Relaxed structures: TaNb2P3

In TaNb2P3, every P atom was replaced by N, Sb or Bi. Each began in the structure of TaNb2P3, and the atoms and the lattice relaxed within its symmetry.

TaNb2N3 (Cm), relaxed in PBE:
{"group": "Cm", "cell": {"a": 10.725, "b": 2.914, "c": 8.735, "beta": 105.75}, "sites": [["N", "2a", 0.0829, 0, 0.0281], ["N", "2a", 0.0833, 0, 0.6939], ["N", "2a", 0.0844, 0, 0.3615], ["N", "2a", 0.3296, 0.5, 0.4432], ["N", "2a", 0.331, 0.5, 0.1118], ["N", "2a", 0.3315, 0.5, 0.7757], ["Nb", "2a", 0.0006, 0.5, 0.1674], ["Nb", "2a", 0.0007, 0.5, 0.5001], ["Nb", "2a", 0.0011, 0.5, 0.8333], ["Nb", "2a", 0.2507, 0, 0.9169], ["Ta", "2a", 0.2498, 0, 0.2495], ["Ta", "2a", 0.25, 0, 0.5838]]}
